Crystal record: ScHf4Fe5 (P4/mmm)

This crystal was modelled from ScTa4Fe5 (P4/mmm) by replacing Ta by Hf.

We optimised the atoms and lattice with plane-wave PBEsol in VASP, keeping the symmetry. We then ran TPSS (Quantum ESPRESSO) on the result. For comparison we relaxed it with the machine-learned potential MACE-MPA-0 and MS-B86bl (VASP).

Computing times, on virtual CPUs of a shared Intel Xeon server
Method | k-points | One run
PBEsol (VASP) | 10×10×2 | not given
TPSS (Quantum ESPRESSO) | 10×10×2 | 22 min on 16 CPUs
MS-B86bl (VASP) | 10×10×2 | not given
MACE-MPA-0 | n/a | under 1 s on 1 CPU
PBEsol+DMFT (w2dynamics) | 12×12×2 | not given
One run is the wall time to compute the 10-atom cell from scratch, at fixed geometry with those k-points, plus any analysis of its bands, orbitals and charges, which differs between methods. DMFT's k-points and times are for primitive cells, which can have fewer atoms, and one run covers its bands and all the iterations of its loop.

The properties listed below are for a state with no moment on Fe. MS-B86bl is a meta-GGA “made simple”, meant for molecules on metals. The density of states is a broadened average over interpolated bands, and can be 20% or more from the value at the Fermi level itself.

Property | Method and value
Formation energy (eV/atom) | PBEsol gives −0.339, MACE-MPA-0 gives −0.279, MS-B86bl gives −0.321
Volume per atom (Å³) | PBEsol gives 14.73, MACE-MPA-0 gives 15.42, MS-B86bl gives 15.14
Bulk modulus (GPa) | MACE-MPA-0 gives 145
Density of states at E_F (states/eV per atom) | PBEsol gives 0.36, TPSS gives 0.29, MS-B86bl gives 0.24

It has no band gap in PBEsol, and the states at the Fermi level are mainly Fe d. Dynamical mean-field theory (PBEsol+DMFT in w2dynamics; U = 6.6 eV and J = 0.82 eV on Fe d) describes the paramagnet at 600 K. Such results depend on U and J. The paramagnet is a Fermi liquid. It has a mass enhancement of 1.3 and no large unscreened d moment.

At 0 K, MACE-MPA-0 finds no imaginary vibration in a supercell of 40 atoms.

{"space_group": "P4/mmm (No. 123)", "abc_angstrom": [3.088, 3.088, 15.442], "angles": [90, 90, 90], "sites": [["Sc", "1a", 0, 0, 0], ["Fe", "1d", 0.5, 0.5, 0.5], ["Fe", "2h", 0.5, 0.5, 0.1046], ["Fe", "2h", 0.5, 0.5, 0.3017], ["Hf", "2g", 0, 0, 0.1978], ["Hf", "2g", 0, 0, 0.3994]]}